Relaxed structures: LaPtGe2

One point defect at a time was put into LaPtGe2: Ge vacancy (4-fold site); La vacancy; Pt vacancy. The perfect cell has 32 atoms. Its lattice was held, and the atoms relaxed.

A neutral Ge vacancy (4-fold site) in LaPtGe2 (P21/m), 32-atom cell, relaxed in r2SCAN:
31
Lattice="0 0 -8.855 2.2179 -8.6446 0 -8.8544 0.0043 4.4275" pbc="T T T"
Pt 0.009 -5.613 -7.836
Ge -0.013 -8.042 -7.716
La 0.004 -1.894 -7.731
La -2.175 -6.725 -5.534
Ge -4.47 -4.359 -5.534
Pt -2.284 -3.084 -5.534
Ge -2.153 -0.649 -5.534
Ge -0.013 -8.042 -3.353
Ge -2.131 -4.318 -3.379
Ge -4.41 -7.979 -3.328
Pt -4.427 -5.508 -3.32
Ge -6.715 -4.304 -3.254
La -4.428 -1.883 -3.319
La 0.004 -1.894 -3.338
Pt 0.009 -5.613 -3.233
La -2.201 -6.777 -1.107
La -6.674 -6.722 -1.107
Ge -4.385 -4.357 -1.107
Ge -0.002 -4.255 -1.107
Pt -2.236 -3.11 -1.107
Pt -6.562 -3.045 -1.107
Ge -6.7 -0.602 -1.107
Ge -2.19 -0.642 -1.107
Ge -6.715 -4.304 1.041
Ge -4.41 -7.979 1.115
Pt -4.427 -5.508 1.107
La -4.428 -1.883 1.106
Ge -2.131 -4.318 1.165
La -6.658 -6.762 3.321
Pt -6.617 -3.108 3.321
Ge -6.654 -0.634 3.321

A neutral Ge vacancy (4-fold site) in LaPtGe2 (P21/m), 32-atom cell, relaxed in PBEsol:
31
Lattice="0 0 -8.8093 2.1897 -8.5891 0 -8.7414 0.0044 4.4047" pbc="T T T"
Pt 0.009 -5.576 -7.777
Ge -0.021 -7.995 -7.682
La 0.005 -1.879 -7.694
La -2.146 -6.686 -5.506
Ge -4.394 -4.332 -5.506
Pt -2.222 -3.064 -5.506
Ge -2.116 -0.638 -5.506
Ge -2.111 -4.288 -3.355
Ge -0.021 -7.995 -3.33
Ge -4.349 -7.94 -3.311
Pt -4.37 -5.488 -3.303
La -4.372 -1.874 -3.303
La 0.005 -1.879 -3.318
Pt 0.009 -5.576 -3.234
Ge -6.621 -4.274 -3.243
La -6.591 -6.68 -1.101
La -2.176 -6.729 -1.101
Ge -4.348 -4.33 -1.101
Ge -0.003 -4.238 -1.101
Pt -2.213 -3.077 -1.101
Pt -6.508 -3.023 -1.101
Ge -6.622 -0.59 -1.101
Ge -2.156 -0.627 -1.101
Ge -6.621 -4.274 1.04
Ge -4.349 -7.94 1.108
Pt -4.37 -5.488 1.101
La -4.372 -1.874 1.1
Ge -2.111 -4.288 1.153
La -6.573 -6.712 3.303
Pt -6.528 -3.077 3.303
Ge -6.572 -0.621 3.303

A neutral La vacancy in LaPtGe2 (P21/m), 32-atom cell, relaxed in r2SCAN:
31
Lattice="0 0 -8.855 2.2179 -8.6446 0 -8.8544 0.0043 4.4275" pbc="T T T"
Pt -0.016 -5.539 -7.783
Ge 0.041 -7.997 -7.73
La 0.011 -1.872 -7.737
La -2.178 -6.758 -5.534
Ge 0.073 -4.424 -5.534
Ge -4.418 -4.297 -5.534
Pt -2.161 -3.11 -5.534
Ge -2.304 -0.648 -5.534
Pt -4.404 -5.523 -3.354
Ge -4.457 -7.981 -3.306
Ge 0.041 -7.997 -3.339
Pt -0.016 -5.539 -3.286
Ge -6.643 -4.363 -3.286
Ge -2.205 -4.294 -3.318
La -4.437 -1.898 -3.311
La 0.011 -1.872 -3.332
La -2.236 -6.748 -1.107
Ge -4.499 -4.411 -1.107
Ge -0.002 -4.298 -1.107
Pt -6.65 -3.057 -1.107
Pt -2.245 -3.101 -1.107
Ge -6.576 -0.608 -1.107
Ge -2.222 -0.625 -1.107
Ge -4.457 -7.981 1.092
Pt -4.404 -5.523 1.14
Ge -6.643 -4.363 1.072
Ge -2.205 -4.294 1.104
La -4.437 -1.898 1.097
La -6.639 -6.744 3.321
Pt -6.641 -3.092 3.321
Ge -6.628 -0.621 3.321

A neutral La vacancy in LaPtGe2 (P21/m), 32-atom cell, relaxed in PBEsol:
31
Lattice="0 0 -8.8093 2.1897 -8.5891 0 -8.7414 0.0044 4.4047" pbc="T T T"
Ge 0.045 -7.96 -7.689
Pt -0.019 -5.523 -7.744
La 0.012 -1.867 -7.702
La -2.153 -6.709 -5.506
Ge 0.069 -4.4 -5.506
Ge -4.359 -4.268 -5.506
Pt -2.13 -3.074 -5.506
Ge -2.287 -0.634 -5.506
Ge 0.045 -7.96 -3.323
Ge -4.404 -7.942 -3.29
Pt -4.346 -5.505 -3.338
Pt -0.019 -5.523 -3.267
Ge -6.557 -4.329 -3.274
Ge -2.177 -4.261 -3.3
La -4.381 -1.885 -3.293
La 0.012 -1.867 -3.309
La -2.206 -6.701 -1.101
Ge -4.438 -4.384 -1.101
Ge -0.003 -4.274 -1.101
Pt -2.218 -3.063 -1.101
Pt -6.567 -3.023 -1.101
Ge -6.481 -0.594 -1.101
Ge -2.204 -0.608 -1.101
Ge -4.404 -7.942 1.087
Pt -4.346 -5.505 1.136
Ge -6.557 -4.329 1.072
Ge -2.177 -4.261 1.098
La -4.381 -1.885 1.09
La -6.554 -6.698 3.303
Pt -6.556 -3.054 3.303
Ge -6.534 -0.603 3.303

A neutral Pt vacancy in LaPtGe2 (P21/m), 32-atom cell, relaxed in r2SCAN:
31
Lattice="0 0 -8.855 2.2179 -8.6446 0 -8.8544 0.0043 4.4275" pbc="T T T"
Ge 0.024 -8.003 -7.74
Pt 0.031 -5.531 -7.73
La 0.014 -1.898 -7.727
La -2.236 -6.763 -5.534
Ge -4.467 -4.334 -5.534
Ge 0.047 -4.264 -5.534
Pt -2.231 -3.128 -5.534
Ge -2.284 -0.652 -5.534
Ge -4.43 -8.008 -3.265
Ge 0.024 -8.003 -3.329
Pt -4.451 -5.524 -3.308
Pt 0.031 -5.531 -3.338
Ge -2.209 -4.339 -3.318
Ge -6.637 -4.23 -3.255
La -4.441 -1.883 -3.294
La 0.014 -1.898 -3.342
La -6.629 -6.856 -1.107
La -2.202 -6.777 -1.107
Ge -4.47 -4.268 -1.107
Ge 0.04 -4.34 -1.107
Pt -2.196 -3.12 -1.107
Ge -6.634 -0.769 -1.107
Ge -2.178 -0.637 -1.107
Ge -6.637 -4.23 1.042
Ge -4.43 -8.008 1.051
Pt -4.451 -5.524 1.094
Ge -2.209 -4.339 1.104
La -4.441 -1.883 1.081
La -6.629 -6.779 3.321
Pt -6.641 -3.061 3.321
Ge -6.638 -0.586 3.321

A neutral Pt vacancy in LaPtGe2 (P21/m), 32-atom cell, relaxed in PBEsol:
31
Lattice="0 0 -8.8093 2.1897 -8.5891 0 -8.7414 0.0044 4.4047" pbc="T T T"
Ge 0.028 -7.953 -7.7
Pt 0.036 -5.5 -7.684
La 0 -1.878 -7.71
La -2.2 -6.712 -5.506
Ge -4.398 -4.316 -5.506
Ge 0.111 -4.205 -5.506
Pt -2.179 -3.102 -5.506
Ge -2.261 -0.64 -5.506
Ge 0.028 -7.953 -3.312
Pt -4.397 -5.51 -3.284
Pt 0.036 -5.5 -3.327
Ge -2.184 -4.309 -3.301
La -4.373 -1.864 -3.298
La 0 -1.878 -3.302
Ge -4.368 -7.981 -3.23
Ge -6.548 -4.176 -3.207
La -6.545 -6.824 -1.101
La -2.176 -6.726 -1.101
Ge 0.026 -4.311 -1.101
Ge -4.476 -4.218 -1.101
Pt -2.197 -3.09 -1.101
Ge -6.551 -0.861 -1.101
Ge -2.158 -0.621 -1.101
Ge -4.368 -7.981 1.028
Ge -6.548 -4.176 1.005
Pt -4.397 -5.51 1.081
Ge -2.184 -4.309 1.098
La -4.373 -1.864 1.096
La -6.543 -6.722 3.303
Pt -6.554 -3.036 3.303
Ge -6.557 -0.572 3.303
